Relaxed structures: Ta2NbC3

In Ta2NbC3, one Nb atom in 5 was replaced by Ti or W. All runs used one cell of 30 atoms, in which the atoms and the lattice relaxed.

Ta2NbC3 (C2/m), relaxed in PBE (VASP):
{"group": "C2/m", "cell": {"a": 5.484, "b": 9.512, "c": 3.167, "beta": 125.26}, "sites": [["C", "2c", 0, 0, 0.5], ["C", "4h", 0, 0.3311, 0.5], ["Nb", "2b", 0, 0.5, 0], ["Ta", "4g", 0, 0.1653, 0]]}

Ti substituting for Nb in Ta2NbC3 (C2/m), 1 in 5, relaxed in PBE (VASP):
{"group": "C2/m", "cell": {"a": 10.48, "b": 9.49, "c": 7.748, "beta": 119.52}, "sites": [["C", "2b", 0, 0.5, 0], ["C", "4g", 0, 0.1686, 0], ["C", "4i", 0.1, 0, 0.4001], ["C", "4i", 0.1972, 0.5, 0.796], ["C", "8j", 0.0991, 0.3332, 0.4014], ["C", "8j", 0.2002, 0.1685, 0.8002], ["Nb", "4i", 0.0999, 0, 0.8998], ["Nb", "4i", 0.1996, 0.5, 0.3008], ["Ta", "4h", 0, 0.1666, 0.5], ["Ta", "8j", 0.0995, 0.3348, 0.8984], ["Ta", "8j", 0.201, 0.165, 0.3002], ["Ti", "2d", 0, 0.5, 0.5]]}

W substituting for Nb in Ta2NbC3 (C2/m), 1 in 5, relaxed in PBE (VASP):
{"group": "C2/m", "cell": {"a": 10.489, "b": 9.494, "c": 7.745, "beta": 119.51}, "sites": [["C", "2b", 0, 0.5, 0], ["C", "4g", 0, 0.1697, 0], ["C", "4i", 0.0994, 0, 0.3995], ["C", "4i", 0.1989, 0.5, 0.797], ["C", "8j", 0.0991, 0.3326, 0.4008], ["C", "8j", 0.2002, 0.1689, 0.8], ["Nb", "4i", 0.0992, 0, 0.8995], ["Nb", "4i", 0.2005, 0.5, 0.3017], ["Ta", "4h", 0, 0.1655, 0.5], ["Ta", "8j", 0.0999, 0.3351, 0.8995], ["Ta", "8j", 0.2001, 0.1651, 0.3004], ["W", "2d", 0, 0.5, 0.5]]}
